Relaxed structures: Cd2ZnS2Se

Films of Cd2ZnS2Se with (100) faces were cut to different thicknesses. Each has the bulk's composition, and bare surfaces. Indices refer to the conventional cell of the ordered crystal (I-4m2). The in-plane lattice was held at the bulk's, and all atoms relaxed.

Cd2ZnS2Se (I-4m2), relaxed in r2SCAN (VASP):
{"group": "I-4m2", "cell": {"a": 4.08, "c": 17.576}, "sites": [["Cd", "4e", 0, 0, 0.1558], ["S", "4f", 0, 0.5, 0.5693], ["Se", "2c", 0, 0.5, 0.25], ["Zn", "2b", 0, 0, 0.5]]}

The (100) surface of Cd2ZnS2Se (I-4m2), 4.1 Å film, relaxed in r2SCAN (VASP):
12
Lattice="4.0801 0 0 0 17.5772 0 0 0 15.0253" pbc="T T F"
Se 0 4.64 5.445
Cd 2.04 5.744 6.569
S 0 16.264 6.715
S 0 10.512 6.892
Cd 0 2.701 7.135
Zn 2.04 17.266 7.192
Zn 0 8.477 7.833
Cd 2.04 11.489 7.89
S 2.04 1.723 8.133
S 2.04 7.475 8.311
Cd 0 14.532 8.456
Se 2.04 13.428 9.581

The (100) surface of Cd2ZnS2Se (I-4m2), 4.1 Å film, relaxed in PBEsol (VASP):
12
Lattice="4.0505 0 0 0 17.4444 0 0 0 15.0253" pbc="T T F"
Se 0 4.633 5.423
Cd 2.025 5.708 6.575
S 0 16.109 6.683
S 0 10.436 6.943
Cd 0 2.69 7.087
Zn 2.025 17.119 7.165
Zn 0 8.396 7.86
Cd 2.025 11.412 7.938
S 2.025 1.714 8.082
S 2.025 7.387 8.343
Cd 0 14.43 8.45
Se 2.025 13.355 9.602

The (100) surface of Cd2ZnS2Se (I-4m2), 6.1 Å film, relaxed in r2SCAN (VASP):
18
Lattice="4.0801 0 0 0 17.5772 0 0 0 17.0507" pbc="T T F"
Se 0 4.352 6.192
S 0 16.467 6.385
S 0 10.01 6.464
Cd 2.04 5.764 6.83
Cd 2.04 11.325 6.858
Zn 2.04 17.418 6.914
S 2.04 1.483 8.525
Cd 0 3.066 8.525
S 2.04 7.618 8.525
Zn 0 8.903 8.525
Se 2.04 13.355 8.525
Cd 0 15.07 8.525
Zn 2.04 17.418 10.137
Cd 2.04 5.764 10.221
Cd 2.04 11.325 10.192
S 0 10.01 10.587
S 0 16.467 10.666
Se 0 4.352 10.859

The (100) surface of Cd2ZnS2Se (I-4m2), 8.1 Å film, relaxed in r2SCAN (VASP):
24
Lattice="4.0801 0 0 0 17.5772 0 0 0 19.076" pbc="T T F"
Se 0 4.392 6.174
S 0 16.602 6.316
S 0 9.894 6.429
Cd 2.04 11.173 6.941
Cd 2.04 5.717 7.02
Zn 2.04 17.456 6.997
Cd 0 14.945 8.211
Cd 0 2.961 8.356
Zn 0 8.818 8.464
Se 2.04 13.283 8.454
S 2.04 1.436 8.677
S 2.04 7.575 8.669
S 0 10.224 10.399
S 0 16.364 10.407
Zn 2.04 0.029 10.612
Se 0 4.494 10.622
Cd 2.04 11.749 10.72
Cd 2.04 6.157 10.865
Cd 0 2.384 12.135
Zn 0 8.668 12.079
Cd 0 14.506 12.056
S 2.04 1.105 12.647
S 2.04 7.813 12.76
Se 2.04 13.181 12.902
